Relaxed structures: Pt3Sn

In Pt3Sn, one Sn atom in 8 was replaced by Be or Ca. All runs used one cell of 32 atoms, in which the atoms and the lattice relaxed.

Be substituting for Sn in Pt3Sn (Pm-3m), 1 in 8, relaxed in r2SCAN:
{"group": "Pm-3m", "cell": {"a": 8.002}, "sites": [["Be", "1a", 0, 0, 0], ["Pt", "12i", 0, 0.2438, 0.2438], ["Pt", "12j", 0.2484, 0.2484, 0.5], ["Sn", "1b", 0.5, 0.5, 0.5], ["Sn", "3c", 0, 0.5, 0.5], ["Sn", "3d", 0, 0, 0.5]]}

Be substituting for Sn in Pt3Sn (Pm-3m), 1 in 8, relaxed in PBEsol:
{"group": "Pm-3m", "cell": {"a": 7.964}, "sites": [["Be", "1a", 0, 0, 0], ["Pt", "12i", 0, 0.2438, 0.2438], ["Pt", "12j", 0.2484, 0.2484, 0.5], ["Sn", "1b", 0.5, 0.5, 0.5], ["Sn", "3c", 0, 0.5, 0.5], ["Sn", "3d", 0, 0, 0.5]]}

Be substituting for Sn in Pt3Sn (Pm-3m), 1 in 8, relaxed in r2SCAN+SOC:
{"group": "Pm-3m", "cell": {"a": 7.998}, "sites": [["Be", "1a", 0, 0, 0], ["Pt", "12i", 0, 0.2438, 0.2438], ["Pt", "12j", 0.2484, 0.2484, 0.5], ["Sn", "1b", 0.5, 0.5, 0.5], ["Sn", "3c", 0, 0.5, 0.5], ["Sn", "3d", 0, 0, 0.5]]}

Be substituting for Sn in Pt3Sn (Pm-3m), 1 in 8, relaxed in HSE06:
{"group": "Pm-3m", "cell": {"a": 7.979}, "sites": [["Be", "1a", 0, 0, 0], ["Pt", "12i", 0, 0.2441, 0.2441], ["Pt", "12j", 0.2485, 0.2485, 0.5], ["Sn", "1b", 0.5, 0.5, 0.5], ["Sn", "3c", 0, 0.5, 0.5], ["Sn", "3d", 0, 0, 0.5]]}

Ca substituting for Sn in Pt3Sn (Pm-3m), 1 in 8, relaxed in r2SCAN:
{"group": "Pm-3m", "cell": {"a": 8.057}, "sites": [["Ca", "1a", 0, 0, 0], ["Pt", "12i", 0, 0.2522, 0.2522], ["Pt", "12j", 0.2508, 0.2508, 0.5], ["Sn", "1b", 0.5, 0.5, 0.5], ["Sn", "3c", 0, 0.5, 0.5], ["Sn", "3d", 0, 0, 0.5]]}

Ca substituting for Sn in Pt3Sn (Pm-3m), 1 in 8, relaxed in PBEsol:
{"group": "Pm-3m", "cell": {"a": 8.015}, "sites": [["Ca", "1a", 0, 0, 0], ["Pt", "12i", 0, 0.2517, 0.2517], ["Pt", "12j", 0.2507, 0.2507, 0.5], ["Sn", "1b", 0.5, 0.5, 0.5], ["Sn", "3c", 0, 0.5, 0.5], ["Sn", "3d", 0, 0, 0.5]]}

Ca substituting for Sn in Pt3Sn (Pm-3m), 1 in 8, relaxed in r2SCAN+SOC:
{"group": "Pm-3m", "cell": {"a": 8.052}, "sites": [["Ca", "1a", 0, 0, 0], ["Pt", "12i", 0, 0.2522, 0.2522], ["Pt", "12j", 0.2507, 0.2507, 0.5], ["Sn", "1b", 0.5, 0.5, 0.5], ["Sn", "3c", 0, 0.5, 0.5], ["Sn", "3d", 0, 0, 0.5]]}

Ca substituting for Sn in Pt3Sn (Pm-3m), 1 in 8, relaxed in HSE06:
{"group": "Pm-3m", "cell": {"a": 8.036}, "sites": [["Ca", "1a", 0, 0, 0], ["Pt", "12i", 0, 0.2526, 0.2526], ["Pt", "12j", 0.2509, 0.2509, 0.5], ["Sn", "1b", 0.5, 0.5, 0.5], ["Sn", "3c", 0, 0.5, 0.5], ["Sn", "3d", 0, 0, 0.5]]}
